Relaxed structures: YCI

One point defect at a time was put into a sheet of YCI: Y vacancy; I vacancy. The perfect cell has 24 atoms. Its lattice was held, and the atoms relaxed.

A neutral Y vacancy in a sheet of YCI, 24-atom cell, relaxed in r2SCAN (VASP):
23
Lattice="7.8189 0 0 -3.9094 7.2908 0 0 0 19.9547" pbc="T T F"
I 5.864 2.134 6.44
I 0.057 5.81 6.502
I 3.852 5.81 6.502
I 1.955 2.161 6.602
Y -1.955 4.594 8.441
Y -0.089 0.95 8.614
Y 3.998 0.95 8.614
Y 1.955 4.569 8.776
C -1.955 6.699 9.547
C -0.129 3.169 9.585
C 4.038 3.169 9.585
C 1.955 6.682 9.688
C 1.955 0.516 10.203
C 5.864 0.586 10.338
C -0.14 4.256 10.27
C 4.049 4.256 10.27
Y 5.864 2.577 11.514
Y 0.073 6.384 11.472
Y 3.836 6.384 11.472
I 0.057 1.464 13.422
I 3.853 1.464 13.422
I -1.955 5.134 13.438
I 1.955 5.079 13.39

A neutral Y vacancy in a sheet of YCI, 24-atom cell, relaxed in PBEsol (GPAW):
23
Lattice="7.6702 0 0 -3.8351 7.1717 0 0 0 19.9547" pbc="T T F"
I 5.753 2.1 6.47
I 0.067 5.704 6.537
I 3.768 5.704 6.537
I 1.918 2.122 6.597
Y -1.918 4.512 8.468
Y -0.065 0.925 8.609
Y 3.9 0.925 8.609
Y 1.918 4.439 8.795
C -0.125 3.098 9.589
C 3.961 3.098 9.589
C -1.918 6.599 9.566
C 1.918 6.568 9.686
C 1.918 0.546 10.224
C 5.753 0.579 10.333
C -0.139 4.19 10.283
C 3.974 4.19 10.283
Y 5.753 2.586 11.481
Y 0.045 6.293 11.454
Y 3.79 6.293 11.454
I 1.918 4.97 13.328
I 0.06 1.455 13.39
I 3.775 1.455 13.39
I -1.918 5.059 13.438

A neutral Y vacancy in a sheet of YCI, 24-atom cell, relaxed in LDA (SIESTA):
23
Lattice="7.5968 0 0 -3.7984 7.1131 0 0 0 19.9547" pbc="T T F"
I 5.698 2.077 6.498
I 1.899 2.098 6.611
I 0.07 5.646 6.564
I 3.729 5.646 6.564
Y -1.899 4.471 8.48
Y -0.054 0.904 8.615
Y 3.852 0.904 8.615
Y 1.899 4.365 8.815
C -0.127 3.054 9.586
C 3.926 3.054 9.586
C -1.899 6.546 9.568
C 1.899 6.503 9.676
C 1.899 0.569 10.247
C 5.698 0.584 10.337
C -0.143 4.168 10.292
C 3.941 4.168 10.292
Y 0.032 6.257 11.437
Y 3.767 6.257 11.437
Y 5.698 2.597 11.459
I 1.899 4.917 13.278
I 0.06 1.458 13.363
I 3.738 1.458 13.363
I -1.899 5.031 13.424

A neutral I vacancy in a sheet of YCI, 24-atom cell, relaxed in r2SCAN (VASP):
23
Lattice="7.8189 0 0 -3.9094 7.2908 0 0 0 19.9547" pbc="T T F"
I 1.946 2.158 6.525
I 5.873 2.158 6.525
I 0 5.818 6.493
I 3.909 5.838 6.494
Y 3.909 0.966 8.612
Y -1.971 4.659 8.589
Y 1.971 4.659 8.589
Y 0 0.979 8.652
C 3.909 3.017 9.633
C 0 3.074 9.674
C -1.952 6.711 9.701
C 1.952 6.711 9.701
C 3.909 4.231 10.214
C 1.948 0.587 10.345
C 5.87 0.587 10.345
C 0 4.234 10.303
Y 2.039 2.706 11.274
Y 5.78 2.706 11.274
Y 3.909 6.191 11.304
Y 0 6.31 11.349
I 3.909 1.492 13.486
I -1.953 5.1 13.474
I 1.953 5.1 13.474

A neutral I vacancy in a sheet of YCI, 24-atom cell, relaxed in LDA (SIESTA):
23
Lattice="7.5968 0 0 -3.7984 7.1131 0 0 0 19.9547" pbc="T T F"
I 0 5.651 6.527
I 3.798 5.669 6.535
I 1.896 2.079 6.563
I 5.701 2.079 6.563
Y 0 0.911 8.646
Y 3.798 0.888 8.625
Y -1.906 4.5 8.594
Y 1.906 4.5 8.594
C 3.798 2.932 9.612
C 0 2.981 9.645
C -1.898 6.532 9.681
C 1.898 6.532 9.681
C 3.798 4.144 10.237
C 0 4.147 10.32
C 1.883 0.59 10.365
C 5.713 0.59 10.365
Y 1.966 2.692 11.27
Y 5.631 2.692 11.27
Y 3.798 6.094 11.3
Y 0 6.199 11.342
I 3.798 1.487 13.43
I -1.898 5.002 13.429
I 1.898 5.002 13.429
